Relaxed structures: PdZn8

One point defect at a time was put into PdZn8: Zn vacancy (next to 2 Pd and 10 Zn); H interstitial. The perfect cell has 27 atoms. Its lattice was held, and the atoms relaxed.

PdZn8 (I4/mmm), relaxed in r2SCAN+SOC:
{"group": "I4/mmm", "cell": {"a": 8.159, "c": 3.755}, "sites": [["Pd", "2a", 0, 0, 0], ["Zn", "8h", 0.1678, 0.1678, 0.5], ["Zn", "8i", 0, 0.3347, 0]]}

A neutral Zn vacancy (next to 2 Pd and 10 Zn) in PdZn8 (I4/mmm), 27-atom cell, relaxed in r2SCAN:
{"group": "Fmm2", "cell": {"a": 11.266, "b": 11.54, "c": 11.54}, "sites": [["Pd", "4a", 0, 0, 0.0015], ["Pd", "8d", 0.1701, 0, 0.5029], ["Zn", "4a", 0, 0, 0.6657], ["Zn", "8c", 0, 0.1603, 0.4955], ["Zn", "8c", 0, 0.1663, 0.1673], ["Zn", "8c", 0, 0.1692, 0.8326], ["Zn", "8d", 0.1613, 0, 0.1717], ["Zn", "8d", 0.1687, 0, 0.8325], ["Zn", "16e", 0.1637, 0.1629, 0.3328], ["Zn", "16e", 0.1664, 0.1681, 0.9993], ["Zn", "16e", 0.1669, 0.1672, 0.6667]]}

A neutral Zn vacancy (next to 2 Pd and 10 Zn) in PdZn8 (I4/mmm), 27-atom cell, relaxed in PBEsol:
{"group": "Fmm2", "cell": {"a": 11.216, "b": 11.489, "c": 11.489}, "sites": [["Pd", "4a", 0, 0, 0.0012], ["Pd", "8d", 0.1705, 0, 0.5031], ["Zn", "4a", 0, 0, 0.6658], ["Zn", "8c", 0, 0.1596, 0.495], ["Zn", "8c", 0, 0.1664, 0.1674], ["Zn", "8c", 0, 0.1689, 0.8327], ["Zn", "8d", 0.1612, 0, 0.1717], ["Zn", "8d", 0.1684, 0, 0.8326], ["Zn", "16e", 0.1636, 0.1626, 0.333], ["Zn", "16e", 0.1662, 0.1682, 0.9993], ["Zn", "16e", 0.1669, 0.1672, 0.6667]]}

A neutral H interstitial in PdZn8 (I4/mmm), 27-atom cell, relaxed in r2SCAN:
{"group": "I4/mmm", "cell": {"a": 8.16, "c": 11.266}, "sites": [["H", "2b", 0, 0, 0.5], ["Pd", "2a", 0, 0, 0], ["Pd", "4e", 0, 0, 0.3377], ["Zn", "8h", 0.1784, 0.1784, 0.5], ["Zn", "8i", 0, 0.3339, 0], ["Zn", "16m", 0.1658, 0.1658, 0.1689], ["Zn", "16n", 0, 0.3363, 0.3336]]}

A neutral H interstitial in PdZn8 (I4/mmm), 27-atom cell, relaxed in PBEsol:
{"group": "I4/mmm", "cell": {"a": 8.124, "c": 11.216}, "sites": [["H", "2b", 0, 0, 0.5], ["Pd", "2a", 0, 0, 0], ["Pd", "4e", 0, 0, 0.3377], ["Zn", "8h", 0.1782, 0.1782, 0.5], ["Zn", "8i", 0, 0.3336, 0], ["Zn", "16m", 0.1657, 0.1657, 0.1689], ["Zn", "16n", 0, 0.336, 0.3336]]}

A neutral H interstitial in PdZn8 (I4/mmm), 27-atom cell, relaxed in r2SCAN+SOC:
{"group": "I4/mmm", "cell": {"a": 8.159, "c": 11.266}, "sites": [["H", "2b", 0, 0, 0.5], ["Pd", "2a", 0, 0, 0], ["Pd", "4e", 0, 0, 0.3377], ["Zn", "8h", 0.1784, 0.1784, 0.5], ["Zn", "8i", 0, 0.3339, 0], ["Zn", "16m", 0.1658, 0.1658, 0.1689], ["Zn", "16n", 0, 0.3363, 0.3336]]}
